Computed properties of SnGeS2Se2 (P222)

SnGeS2Se2 was modelled from SiSSe (Ima2) by replacing Si by Sn, then rearranging the S and Se atoms into a pattern of space group Pccm, then replacing 50% of the Sn by Ge in an ordered pattern.

How was it computed?
r2SCAN+D3(BJ): meta-GGA DFT (our DFT code), gave the structure
HSE06+D3(BJ): hybrid DFT (VASP), at the r2SCAN+D3(BJ) geometry

Computing times, on virtual CPUs of a shared AMD EPYC server
Method | k-points | One run
r2SCAN+D3(BJ) (our DFT code) | 4×4×3 | 2.1 min on 1 CPU
r2SCAN+D3(BJ) (VASP) | 4×4×3 | not given
mBJ (VASP) | 4×4×3 | not given
MN15-L (VASP) | 4×4×3 | not given
HSE06+D3(BJ) (VASP) | 2×2×2 | not given
r2SCAN50 (our DFT code) | 2×2×2 | 2.3 min on 1 CPU
One run is the wall time to compute the 12-atom cell from scratch, at fixed geometry with those k-points, plus any analysis of its bands, orbitals and charges, which differs between methods.

The formation energy's elemental references include the S8 molecule.

Where are the atoms?
The crystal is orthorhombic (P222). Its primitive cell in POSCAR format:
SnGeS2Se2
1.0
0 0 6.1546
-6.2716 0 0
0 -9.0982 0
Ge Sn S Se
2 2 4 4
Direct
0.9972 0 0
0.4972 0.5 0.5
0.9972 0.5 0
0.4972 0 0.5
0.2881 0.7282 0.3737
0.2881 0.2718 0.6263
0.7063 0.2718 0.3737
0.7063 0.7282 0.6263
0.7708 0.2295 0.8615
0.7708 0.7705 0.1385
0.2237 0.7705 0.8615
0.2237 0.2295 0.1385

What does the calculation predict?
Band gap (eV): r2SCAN+D3(BJ) gives 1.65, HSE06+D3(BJ) gives 2.37
Formation energy (eV/atom): r2SCAN+D3(BJ) gives −0.363
Volume per atom (Å³): r2SCAN+D3(BJ) gives 29.27
Harmonic-mean electron mass (m_e): r2SCAN+D3(BJ) gives 0.582

In r2SCAN+D3(BJ) the gap is indirect; the valence edge is mainly Se p; the conduction edge is mainly Se p and Sn s. r2SCAN50 typically makes a semiconductor's gap 2.2 eV too wide. The hybrid r2SCAN50 in our DFT code disagrees on the band gap, giving 4.86 eV. Local-orbital LDA in the program SIESTA disagrees on the band gap, giving 0.67 eV.

What is known of its stability?
At 0 K, rVV10 in our DFT code finds a vibration that is very soft or unstable.